Crystal record: Ru2RhCoAl4 (R3m)

The starting structure is that of RuAl (Pm-3m), with 1/4 of the Ru replaced by Co and 1/4 of the Ru replaced by Rh in one ordered arrangement.

Method
The geometry is from PBEsol (our DFT code, 420 eV cutoff) under symmetry constraints. Single-point runs followed with the hybrid HSE06 (our DFT code) and r2SCAN+SOC (VASP). Values from the machine-learned potential SevenNet-0 follow a separate relaxation.

Computing times, on virtual CPUs of a shared AMD EPYC server
Method | k-points | One run
PBEsol (our DFT code) | 11×11×11 | 75 s on 1 CPU
r2SCAN (VASP) | 11×11×11 | not given
r2SCAN+SOC (VASP) | 11×11×11 | not given
r2SCAN-L (VASP) | 11×11×11 | not given
HSE06 (our DFT code) | 10×10×10 | 58 s on 12 CPUs
SevenNet-0 | n/a | under 1 s on 1 CPU
One run is the wall time to compute the 8-atom cell from scratch, at fixed geometry with those k-points, plus any analysis of its bands, orbitals and charges, which differs between methods.

The properties listed below are for a state with no moment on Co. HSE06 tends to make a metal's bands too wide and its moments too large, so a GGA is often nearer to measurement. The density of states is a broadened average over interpolated bands, and can be 20% or more from the value at the Fermi level itself.

Structure
The crystal is trigonal (R3m). Its primitive cell in extended XYZ format, in Å:
8
Lattice="-4.1589 0 0 -2.0795 -3.6017 0 2.0795 1.2006 6.794" pbc="T T T"
Al 0 0 0.028
Al -4.159 -2.401 1.699
Al -2.079 -1.201 3.357
Al 0 0 5.099
Co -2.079 -1.201 0.827
Ru 0 0 2.504
Ru -4.159 -2.401 4.273
Rh -2.079 -1.201 5.992

Stability
At 0 K, PBEsol finds no imaginary vibration at the zone centre.

Properties
Property | Method and value
Formation energy (eV/atom) | PBEsol gives −0.760, SevenNet-0 gives −0.800
Volume per atom (Å³) | PBEsol gives 12.72, SevenNet-0 gives 13.19
Bulk modulus (GPa) | PBEsol gives 211, SevenNet-0 gives 185
Density of states at E_F (states/eV per atom) | PBEsol gives 0.50, HSE06 gives 0.21, r2SCAN+SOC gives 0.36
Shear modulus (GPa) | PBEsol gives 120, SevenNet-0 gives 57
Debye temperature from elasticity (K) | PBEsol gives 560, SevenNet-0 gives 393
Highest phonon at Γ (cm⁻¹) | PBEsol gives 367, SevenNet-0 gives 306

It has no band gap in PBEsol, and the states at the Fermi level are mainly Ru d and Co d. It has none in HSE06 either.